Relaxed structures: Y2Ni2O7

In Y2Ni2O7, every Y atom was replaced by La or Lu. Each began in the structure of Y2Ni2O7, and the atoms and the lattice relaxed within its symmetry.

Y2Ni2O7 (Fd-3m), relaxed in HSE06 (our DFT code):
{"group": "Fd-3m", "origin": 2, "cell": {"a": 9.763}, "sites": [["Ni", "16d", 0, 0, 0.5], ["O", "8a", 0.125, 0.125, 0.125], ["O", "48f", 0.0777, 0.375, 0.875], ["Y", "16c", 0, 0, 0]]}

Y2Ni2O7 (Fd-3m), relaxed in PBEsol (our DFT code):
{"group": "Fd-3m", "origin": 2, "cell": {"a": 9.774}, "sites": [["Ni", "16d", 0, 0, 0.5], ["O", "8a", 0.125, 0.125, 0.125], ["O", "48f", 0.0795, 0.375, 0.875], ["Y", "16c", 0, 0, 0]]}

Y2Ni2O7 (Fd-3m), relaxed in LDA+U (VASP):
{"group": "Fd-3m", "origin": 2, "cell": {"a": 9.633}, "sites": [["Ni", "16d", 0, 0, 0.5], ["O", "8a", 0.125, 0.125, 0.125], ["O", "48f", 0.0776, 0.375, 0.875], ["Y", "16c", 0, 0, 0]]}

Y2Ni2O7 (Fd-3m), relaxed in BEEF-vdW (VASP):
{"group": "Fd-3m", "origin": 2, "cell": {"a": 9.962}, "sites": [["Ni", "16d", 0, 0, 0.5], ["O", "8a", 0.125, 0.125, 0.125], ["O", "48f", 0.0808, 0.375, 0.875], ["Y", "16c", 0, 0, 0]]}

Y2Ni2O7 (Fd-3m), relaxed in HISS (our DFT code):
{"group": "Fd-3m", "origin": 2, "cell": {"a": 9.714}, "sites": [["Ni", "16d", 0, 0, 0.5], ["O", "8a", 0.125, 0.125, 0.125], ["O", "48f", 0.0766, 0.375, 0.875], ["Y", "16c", 0, 0, 0]]}

La2Ni2O7 (Fd-3m), relaxed in PBEsol (our DFT code):
{"group": "Fd-3m", "origin": 2, "cell": {"a": 10.164}, "sites": [["La", "16c", 0, 0, 0], ["Ni", "16d", 0, 0, 0.5], ["O", "8a", 0.125, 0.125, 0.125], ["O", "48f", 0.073, 0.375, 0.875]]}

La2Ni2O7 (Fd-3m), relaxed in r2SCAN (our DFT code):
{"group": "Fd-3m", "origin": 2, "cell": {"a": 10.213}, "sites": [["La", "16c", 0, 0, 0], ["Ni", "16d", 0, 0, 0.5], ["O", "8a", 0.125, 0.125, 0.125], ["O", "48f", 0.0718, 0.375, 0.875]]}

La2Ni2O7 (Fd-3m), relaxed in LDA+U (VASP):
{"group": "Fd-3m", "origin": 2, "cell": {"a": 10.029}, "sites": [["La", "16c", 0, 0, 0], ["Ni", "16d", 0, 0, 0.5], ["O", "8a", 0.125, 0.125, 0.125], ["O", "48f", 0.0711, 0.375, 0.875]]}

La2Ni2O7 (Fd-3m), relaxed in BEEF-vdW (VASP):
{"group": "Fd-3m", "origin": 2, "cell": {"a": 10.365}, "sites": [["La", "16c", 0, 0, 0], ["Ni", "16d", 0, 0, 0.5], ["O", "8a", 0.125, 0.125, 0.125], ["O", "48f", 0.0742, 0.375, 0.875]]}

La2Ni2O7 (Fd-3m), relaxed in HISS (our DFT code):
{"group": "Fd-3m", "origin": 2, "cell": {"a": 10.114}, "sites": [["La", "16c", 0, 0, 0], ["Ni", "16d", 0, 0, 0.5], ["O", "8a", 0.125, 0.125, 0.125], ["O", "48f", 0.0703, 0.375, 0.875]]}

Lu2Ni2O7 (Fd-3m), relaxed in PBEsol (our DFT code):
{"group": "Fd-3m", "origin": 2, "cell": {"a": 9.668}, "sites": [["Lu", "16c", 0, 0, 0], ["Ni", "16d", 0, 0, 0.5], ["O", "8a", 0.125, 0.125, 0.125], ["O", "48f", 0.0818, 0.375, 0.875]]}

Lu2Ni2O7 (Fd-3m), relaxed in r2SCAN (our DFT code):
{"group": "Fd-3m", "origin": 2, "cell": {"a": 9.691}, "sites": [["Lu", "16c", 0, 0, 0], ["Ni", "16d", 0, 0, 0.5], ["O", "8a", 0.125, 0.125, 0.125], ["O", "48f", 0.0807, 0.375, 0.875]]}

Lu2Ni2O7 (Fd-3m), relaxed in LDA+U (VASP):
{"group": "Fd-3m", "origin": 2, "cell": {"a": 9.529}, "sites": [["Lu", "16c", 0, 0, 0], ["Ni", "16d", 0, 0, 0.5], ["O", "8a", 0.125, 0.125, 0.125], ["O", "48f", 0.0798, 0.375, 0.875]]}

Lu2Ni2O7 (Fd-3m), relaxed in BEEF-vdW (VASP):
{"group": "Fd-3m", "origin": 2, "cell": {"a": 9.871}, "sites": [["Lu", "16c", 0, 0, 0], ["Ni", "16d", 0, 0, 0.5], ["O", "8a", 0.125, 0.125, 0.125], ["O", "48f", 0.0827, 0.375, 0.875]]}

Lu2Ni2O7 (Fd-3m), relaxed in HISS (our DFT code):
{"group": "Fd-3m", "origin": 2, "cell": {"a": 9.625}, "sites": [["Lu", "16c", 0, 0, 0], ["Ni", "16d", 0, 0, 0.5], ["O", "8a", 0.125, 0.125, 0.125], ["O", "48f", 0.0781, 0.375, 0.875]]}
